Relaxed structures: Pd6Ge2Si

Biaxial strain was applied to Pd6Ge2Si in the (0001) plane. Positive strain is tensile. The atoms and the rest of the lattice relaxed, so that the only stress is the imposed one.

Pd6Ge2Si (P-6), -1.2% biaxial strain in the (0001) plane, relaxed in r2SCAN (VASP):
{"group": "P-6", "cell": {"a": 6.526, "c": 3.608}, "sites": [["Ge", "1c", "1/3", "2/3", 0], ["Ge", "1f", "2/3", "1/3", 0.5], ["Pd", "3j", 0.4024, 0.0653, 0], ["Pd", "3k", 0.0504, 0.7482, 0.5], ["Si", "1a", 0, 0, 0]]}

Pd6Ge2Si (P-6), -1.2% biaxial strain in the (0001) plane, relaxed in PBEsol (Quantum ESPRESSO):
{"group": "P-6", "cell": {"a": 6.523, "c": 3.538}, "sites": [["Ge", "1c", "1/3", "2/3", 0], ["Ge", "1f", "2/3", "1/3", 0.5], ["Pd", "3j", 0.4007, 0.0649, 0], ["Pd", "3k", 0.0519, 0.7442, 0.5], ["Si", "1a", 0, 0, 0]]}

Pd6Ge2Si (P-6), -2.4% biaxial strain in the (0001) plane, relaxed in r2SCAN (VASP):
{"group": "P-6", "cell": {"a": 6.447, "c": 3.677}, "sites": [["Ge", "1c", "1/3", "2/3", 0], ["Ge", "1f", "2/3", "1/3", 0.5], ["Pd", "3j", 0.4031, 0.068, 0], ["Pd", "3k", 0.0529, 0.7487, 0.5], ["Si", "1a", 0, 0, 0]]}

Pd6Ge2Si (P-6), -2.4% biaxial strain in the (0001) plane, relaxed in PBEsol (Quantum ESPRESSO):
{"group": "P-6", "cell": {"a": 6.444, "c": 3.609}, "sites": [["Ge", "1c", "1/3", "2/3", 0], ["Ge", "1f", "2/3", "1/3", 0.5], ["Pd", "3j", 0.4022, 0.0679, 0], ["Pd", "3k", 0.0545, 0.7458, 0.5], ["Si", "1a", 0, 0, 0]]}

Pd6Ge2Si (P-6), -3.6% biaxial strain in the (0001) plane, relaxed in r2SCAN (VASP):
{"group": "P-6", "cell": {"a": 6.368, "c": 3.748}, "sites": [["Ge", "1c", "1/3", "2/3", 0], ["Ge", "1f", "2/3", "1/3", 0.5], ["Pd", "3j", 0.4035, 0.0705, 0], ["Pd", "3k", 0.0557, 0.7488, 0.5], ["Si", "1a", 0, 0, 0]]}

Pd6Ge2Si (P-6), -3.6% biaxial strain in the (0001) plane, relaxed in PBEsol (Quantum ESPRESSO):
{"group": "P-6", "cell": {"a": 6.364, "c": 3.685}, "sites": [["Ge", "1c", "1/3", "2/3", 0], ["Ge", "1f", "2/3", "1/3", 0.5], ["Pd", "3j", 0.4031, 0.0706, 0], ["Pd", "3k", 0.0573, 0.7468, 0.5], ["Si", "1a", 0, 0, 0]]}

Pd6Ge2Si (P-6), -3.6% biaxial strain in the (0001) plane, other dimensions held, relaxed in r2SCAN (VASP):
{"group": "P-6", "cell": {"a": 6.368, "c": 3.536}, "sites": [["Ge", "1c", "1/3", "2/3", 0], ["Ge", "1f", "2/3", "1/3", 0.5], ["Pd", "3j", 0.4017, 0.0682, 0], ["Pd", "3k", 0.0568, 0.744, 0.5], ["Si", "1a", 0, 0, 0]]}

Pd6Ge2Si (P-6), -3.6% biaxial strain in the (0001) plane, other dimensions held, relaxed in PBEsol (Quantum ESPRESSO):
{"group": "P-6", "cell": {"a": 6.364, "c": 3.462}, "sites": [["Ge", "1c", "1/3", "2/3", 0], ["Ge", "1f", "2/3", "1/3", 0.5], ["Pd", "3j", 0.3999, 0.0674, 0], ["Pd", "3k", 0.0576, 0.7406, 0.5], ["Si", "1a", 0, 0, 0]]}
